Crystal record: CdHgZn3Te5 (Cm)

The starting structure is that of ZnTe (F-43m), with 1/5 of the Zn replaced by Hg and 1/5 of the Zn replaced by Cd in one ordered arrangement.

How was it computed?
The geometry is from PBEsol (VASP, 450 eV cutoff) under symmetry constraints. Single-point runs followed with the hybrid HSE06@PBE (GPAW). Values from the machine-learned potential PET-OMat-S follow a separate relaxation.

Computing times, on virtual CPUs of a shared server
Method | k-points | One run
PBEsol (VASP) | 6×6×6 | not given
GLLB-SC (GPAW) | 6×6×6 | 5.2 min on 6 CPUs
HSE06@PBE (GPAW) | 3×3×3 | 7.6 min on 4 CPUs
PET-OMat-S | n/a | under 1 s on 1 CPU
One run is the wall time to compute the 10-atom cell from scratch, at fixed geometry with those k-points, plus any analysis of its bands, orbitals and charges, which differs between methods.

Spin-orbit coupling is left out of the properties listed below, though the crystal holds Hg and Te.

Where are the atoms?
The crystal is monoclinic (Cm). Its primitive cell in extended XYZ format, in Å:
10
Lattice="0 -4.4028 0 6.2585 0 0 3.1288 2.2014 11.0143" pbc="T T T"
Zn 3.113 0 0.001
Zn 3.131 0 4.424
Zn 6.262 -2.201 6.591
Cd 6.269 -2.201 2.269
Te 1.658 -2.201 0.004
Te 4.549 0 2.207
Te 1.66 -2.201 4.54
Te 4.792 0 6.471
Te 7.668 -2.201 8.809
Hg 3.142 0 8.74

Zn has 4 Te at 2.63 to 2.65 Å; Cd has 4 Te at 2.79 to 2.81 Å; Hg has 4 Te at 2.80 to 2.81 Å.

What is known of its stability?
At 0 K, PET-OMat-S finds no imaginary vibration in a supercell of 80 atoms.

What does the calculation predict?
Band gap (eV): PBEsol gives 0.56, HSE06@PBE gives 1.45
Formation energy (eV/atom): PBEsol gives −0.337, PET-OMat-S gives −0.402
Volume per atom (Å³): PBEsol gives 30.35, PET-OMat-S gives 32.18
Bulk modulus (GPa): PET-OMat-S gives 39
Harmonic-mean electron mass (m_e): PBEsol gives 0.051
Harmonic-mean hole mass (m_e): PBEsol gives 0.12

In PBEsol the gap is direct; the valence edge is mainly Te p; the conduction edge is mainly Te s and Zn s.